Orthorhombic CsKS from first principles

CsKS was derived from RbKS (Pnma) by replacing Rb by Cs.

How was it computed?
Structure relaxed by r2SCAN in the program VASP. Also run on that structure: the hybrid HSE06 (VASP). Relaxed separately: PBEsol (GPAW).

Computing times, on virtual CPUs of a shared Intel Xeon server
Method | k-points | One run
r2SCAN (VASP) | 3×5×3 | not given
PBEsol (GPAW) | 3×5×3 | 4.2 min on 2 CPUs
MS-PBEl (VASP) | 3×5×3 | not given
SCAN (VASP) | 3×5×3 | not given
DD-PBE0 (VASP) | 2×3×2 | not given
HSE06 (VASP) | 2×3×2 | not given
One run is the wall time to compute the 12-atom cell from scratch, at fixed geometry with those k-points, plus any analysis of its bands, orbitals and charges, which differs between methods. One run of DD-PBE0 (VASP) leaves out the run for its permittivity. Semilocal runs correct the energies, forces and stresses of HSE06 (VASP) for a coarse k-mesh, and a single run's time leaves them out.

The formation energy's elemental references include the S8 molecule. The HSE06 k-mesh is coarse, which can put its gap about 0.05 eV off.

What does the calculation predict?
Band gap (eV): r2SCAN gives 3.03, HSE06 gives 3.46, PBEsol gives 2.48
Formation energy (eV/atom): r2SCAN gives −1.268, PBEsol gives −1.095
Volume per atom (Å³): r2SCAN gives 35.06, PBEsol gives 33.69
Bulk modulus (GPa): r2SCAN gives 20, PBEsol gives 20
Harmonic-mean electron mass (m_e): r2SCAN gives 0.314, HSE06 gives 0.304, PBEsol gives 0.289
Harmonic-mean hole mass (m_e): PBEsol gives 1.56

In r2SCAN the gap is direct; the valence edge is mainly S p; the conduction edge is mainly S s, Cs s and K s. MS-PBEl in the program VASP disagrees on the harmonic-mean hole mass, giving 2.13 m_e.

What is known of its stability?
At 0 K, PBEsol finds no imaginary vibration at the zone centre.

Where are the atoms?
{"space_group": "Pnma (No. 62)", "abc_angstrom": [8.628, 5.178, 9.418], "angles": [90, 90, 90], "sites": [["S", "4c", 0.2786, 0.25, 0.1067], ["K", "4c", 0.1471, 0.25, 0.4235], ["Cs", "4c", 0.0187, 0.25, 0.8199]]}